Crystal record: SrCaCu2Ga2 (P-3m1)

The starting structure is a calculated one from the Alexandria database (agm004753136).

Method
Structure relaxed by r2SCAN in a DFT program. Relaxed separately: PBEsol.

Computing times, on virtual CPUs of a shared AMD EPYC server
Method | k-points | One run
r2SCAN | 9×9×5 | 40 s on 1 CPU
PBEsol | 9×9×5 | 28 s on 1 CPU
r2SCAN+D3(BJ)+SOC | 9×9×5 | 70 s on 1 CPU
HSE06 | 7×7×4 | 38 s on 4 CPUs
One run is the wall time to compute the 6-atom cell from scratch, at fixed geometry with those k-points, plus any analysis of its bands, orbitals and charges, which differs between methods.

The plasma energy is the unscreened one, from the bands' slopes on the Fermi surface, which was sampled on a fine grid of its own, and not on the k-mesh. It is not the plasmon's energy, which is shifted by transitions between bands. Among metals that have been measured, Drude fits to optical data mostly come within 10% of such values for simple and noble metals. They are up to about 40% lower for transition metals and their compounds, and lower still for strongly correlated ones. The mean over directions is a root mean square, and can be far from the value in any one direction: here the values in the basal plane and along c differ by a factor of up to 1.6. The product ρλ of resistivity and mean free path follows from the Fermi surface alone, which was sampled on a fine grid of its own, and not on the k-mesh. It assumes one mean free path λ for all electrons, and gives neither ρ nor λ by itself. The smaller it is, the less resistivity a thin film's or wire's surfaces add. As a guide to real films it is rough: among metals that have been measured, fits to resistivity against thickness match it for some, and are larger for most, at times tenfold. The mean over directions is a harmonic one, and can be far from the value in any one direction: here the values in the basal plane and along c differ by a factor of up to 2.4.

Properties
Property | r2SCAN | PBEsol
Formation energy (eV/atom) | −0.315 | −0.285
Volume per atom (Å³) | 22.04 | 21.08
Drude plasma energy (mean over directions), in eV | 5.47 | 5.11
Resistivity times mean free path, ρλ (mean over directions), in 10⁻¹⁶ Ω m² | 11.4 | 10.7

It has no band gap in r2SCAN. It has none in HSE06 either.

Stability
At 0 K, PBEsol finds an imaginary vibration in a supercell of 192 atoms, which may only come from too few k-points.

Structure
The crystal is trigonal (P-3m1). Its primitive cell in POSCAR format:
SrCaCu2Ga2
1.0
4.3174 0 0
-2.1587 3.739 0
0 0 8.1915
Ca Cu Ga Sr
1 2 2 1
Direct
0 0 0.5
0.3333 0.6667 0.2748
0.6667 0.3333 0.7252
0.3333 0.6667 0.7272
0.6667 0.3333 0.2728
0 0 0